Trigonal RhIr2Al4 from first principles

This crystal was derived from RhCo2Al4 (R-3m) by replacing Co by Ir.

Method
The geometry is from r2SCAN (500 eV cutoff) under symmetry constraints. Values from the hybrid HSE06 and PBEsol follow a separate relaxation.

Computing times, on virtual CPUs of a shared AMD EPYC server
Method | k-points | One run
r2SCAN | 10×10×10 | 56 s on 1 CPU
PBEsol | 10×10×10 | 41 s on 1 CPU
r2SCAN+SOC | 10×10×10 | 66 s on 2 CPUs
HSE06 | 8×8×8 | 56 s on 6 CPUs
PBEsol+DMFT (w2dynamics) | 10×10×10 | not given
One run is the wall time to compute the 7-atom cell from scratch, at fixed geometry with those k-points, plus any analysis of its bands, orbitals and charges, which differs between methods. DMFT's k-points and times are for primitive cells, which can have fewer atoms, and one run covers its bands and all the iterations of its loop.

The resistivity is only the part that phonons cause in a perfect, ordered crystal, by the Boltzmann equation with harmonic phonons and no thermal expansion. In tests, half of 74 compounds measured 1.1 to 2 times r2SCAN's value, or 1.2 to 2.1 times PBEsol's, in part from their defects. A quarter measured more, carbides often several times as much, and a few about a third less than was computed. Spin-orbit coupling is left out, and can matter with Ir: in tests with Ta, W, Re, Ir and Pt, leaving it out put the resistivity 4 to 36% low. The mean over directions is the inverse of the mean conductivity, and is near a polycrystal's value. HSE06 tends to make a metal's bands too wide and its moments too large, so a GGA is often nearer to measurement.

Structure
The crystal is trigonal (R-3m). Its primitive cell in POSCAR format:
RhIr2Al4
1.0
-4.2027 0 0
2.1013 -3.6396 0
2.1013 1.2132 6.7511
Al Ir Rh
4 2 1
Direct
0.259 0.1295 0.3885
0.741 0.8705 0.6115
0.7659 0.383 0.1489
0.2341 0.617 0.8511
0.5056 0.2528 0.7584
0.4944 0.7472 0.2416
0 0 0

Stability
At 0 K, r2SCAN finds no imaginary vibration in a supercell of 448 atoms.

Properties
Property | r2SCAN | HSE06 | PBEsol
Formation energy (eV/atom) | −0.975 | −1.068 | −0.873
Volume per atom (Å³) | 14.75 | 14.65 | 14.69
Resistivity from phonons at 300 K (mean over directions), in μΩ cm | 13.2 | n/a | 12.9
Bulk modulus (GPa) | n/a | n/a | 189

It has no band gap in r2SCAN. It has none in HSE06 either. Dynamical mean-field theory (PBEsol+DMFT in w2dynamics; U = 4.5 eV and J = 0.67 eV on Rh d) describes the paramagnet at 600 K. Such results depend on U and J. The paramagnet is a Fermi liquid. It has a mass enhancement of 1.0 and no large unscreened d moment.